Relaxed structures: La2NiSiS6

In La2NiSiS6 at 5 GPa, every S atom was replaced by Se or Te. Each began in the structure of La2NiSiS6, and the atoms and the lattice relaxed at 5 GPa within its symmetry.

La2NiSiSe6 (P4/mmm), at 5 GPa, relaxed in PBEsol:
{"group": "P4/mmm", "cell": {"a": 4.683, "c": 9.428}, "sites": [["La", "2h", 0.5, 0.5, 0.2326], ["Ni", "1a", 0, 0, 0], ["Se", "2e", 0, 0.5, 0.5], ["Se", "2f", 0, 0.5, 0], ["Se", "2g", 0, 0, 0.246], ["Si", "1b", 0, 0, 0.5]]}

La2NiSiTe6 (P4/mmm), at 5 GPa, relaxed in PBEsol:
{"group": "P4/mmm", "cell": {"a": 5.064, "c": 10.02}, "sites": [["La", "2h", 0.5, 0.5, 0.2324], ["Ni", "1a", 0, 0, 0], ["Si", "1b", 0, 0, 0.5], ["Te", "2e", 0, 0.5, 0.5], ["Te", "2f", 0, 0.5, 0], ["Te", "2g", 0, 0, 0.244]]}
